Relaxed structures: Hf2WSi2

Films of Hf2WSi2 were cut with (100) or (101) faces. Each has the bulk's composition, and bare surfaces. Indices refer to the conventional cell of the ordered crystal (P4/mbm). The in-plane lattice was held at the bulk's, and all atoms relaxed.

The (100) surface of Hf2WSi2 (P4/mbm), 13.2 Å film, relaxed in r2SCAN:
20
Lattice="6.6429 0 0 0 3.741 0 0 0 25.2306" pbc="T T F"
Hf 4.685 0 6.611
Si 2.444 1.871 6.648
W 0.009 1.871 7.668
Si 4.127 1.871 8.44
Hf 2.13 0 8.745
Hf 5.441 0 9.798
Si 0.826 1.871 10.092
W 3.305 1.871 10.948
Si 5.779 1.871 11.805
Hf 1.147 0 12.098
Hf 4.469 0 13.133
Si 2.458 1.871 13.426
W 6.627 1.871 14.283
Si 4.147 1.871 15.139
Hf 2.12 0 15.433
Hf 5.452 0 16.485
Si 0.805 1.871 16.791
W 3.331 1.871 17.563
Hf 1.363 0 18.62
Si 5.765 1.871 18.583

The (100) surface of Hf2WSi2 (P4/mbm), 13.2 Å film, relaxed in PBEsol:
20
Lattice="6.618 0 0 0 3.7131 0 0 0 25.2306" pbc="T T F"
Hf 4.685 0 6.631
Si 2.432 1.857 6.659
W 0.006 1.857 7.691
Si 4.107 1.857 8.456
Hf 2.119 0 8.753
Hf 5.419 0 9.808
Si 0.826 1.857 10.101
W 3.293 1.857 10.954
Si 5.755 1.857 11.81
Hf 1.14 0 12.1
Hf 4.449 0 13.131
Si 2.446 1.857 13.42
W 6.602 1.857 14.277
Si 4.135 1.857 15.13
Hf 2.11 0 15.423
Hf 5.428 0 16.478
Si 0.798 1.857 16.774
W 3.315 1.857 17.539
Hf 1.376 0 18.6
Si 5.741 1.857 18.572

The (101) surface of Hf2WSi2 (P4/mbm), 13.0 Å film, relaxed in r2SCAN:
40
Lattice="6.6429 0 0 0 7.6239 0 0 0 25.4626" pbc="T T F"
Si 2.303 5.996 6.572
Hf 5.372 1.898 6.719
W 6.597 6.656 7.298
Si 4.08 7.378 7.324
Hf 1.156 3.924 7.697
Si 0.986 1.217 7.986
Hf 4.48 4.745 8.059
W 3.372 1.928 8.726
Si 5.862 2.696 9.126
Hf 2.147 6.797 9.243
Hf 5.477 0.05 9.688
Si 2.51 4.121 9.883
W 0.015 4.891 10.265
Si 4.177 5.617 10.687
Hf 1.202 2.058 10.851
Hf 4.509 2.972 11.372
Si 0.853 7.045 11.498
W 3.342 0.16 11.913
Si 5.814 0.897 12.333
Hf 2.176 4.987 12.49
Hf 5.497 5.856 12.972
Si 2.493 2.322 13.13
W 0.02 3.059 13.549
Si 4.175 3.798 13.964
Hf 1.188 0.247 14.091
Hf 4.523 1.161 14.612
Si 0.855 5.226 14.775
W 3.337 5.952 15.198
Si 5.831 6.722 15.579
Hf 2.155 3.169 15.775
Hf 5.469 4.046 16.22
Si 2.541 0.523 16.337
W 0.051 1.291 16.736
Hf 1.159 6.098 17.404
Si 4.308 2.002 17.477
Hf 4.477 6.919 17.766
Si 0.758 3.465 18.138
W 3.275 4.187 18.164
Hf 2.05 1.321 18.744
Si 5.625 4.847 18.891

The (101) surface of Hf2WSi2 (P4/mbm), 13.0 Å film, relaxed in PBEsol:
40
Lattice="6.618 0 0 0 7.5885 0 0 0 25.4626" pbc="T T F"
Si 2.291 5.957 6.615
Hf 5.35 1.889 6.755
W 6.568 6.592 7.348
Si 4.069 7.333 7.371
Hf 1.143 3.889 7.724
Si 0.993 1.19 7.995
Hf 4.462 4.705 8.094
W 3.361 1.906 8.756
Si 5.842 2.67 9.153
Hf 2.139 6.755 9.27
Hf 5.458 0.038 9.716
Si 2.495 4.089 9.9
W 0.016 4.861 10.282
Si 4.163 5.584 10.703
Hf 1.196 2.038 10.863
Hf 4.491 2.955 11.379
Si 0.854 7.006 11.509
W 3.332 0.154 11.92
Si 5.791 0.896 12.338
Hf 2.167 4.96 12.49
Hf 5.476 5.832 12.973
Si 2.482 2.308 13.125
W 0.023 3.05 13.542
Si 4.163 3.786 13.954
Hf 1.182 0.249 14.083
Hf 4.505 1.166 14.599
Si 0.854 5.209 14.759
W 3.325 5.931 15.181
Si 5.804 6.703 15.563
Hf 2.149 3.166 15.746
Hf 5.448 4.038 16.192
Si 2.533 0.534 16.309
W 0.052 1.298 16.707
Hf 1.153 6.088 17.368
Si 4.302 2.014 17.468
Hf 4.452 6.903 17.738
Si 0.76 3.459 18.091
W 3.259 4.201 18.115
Hf 2.042 1.315 18.708
Si 5.6 4.835 18.848
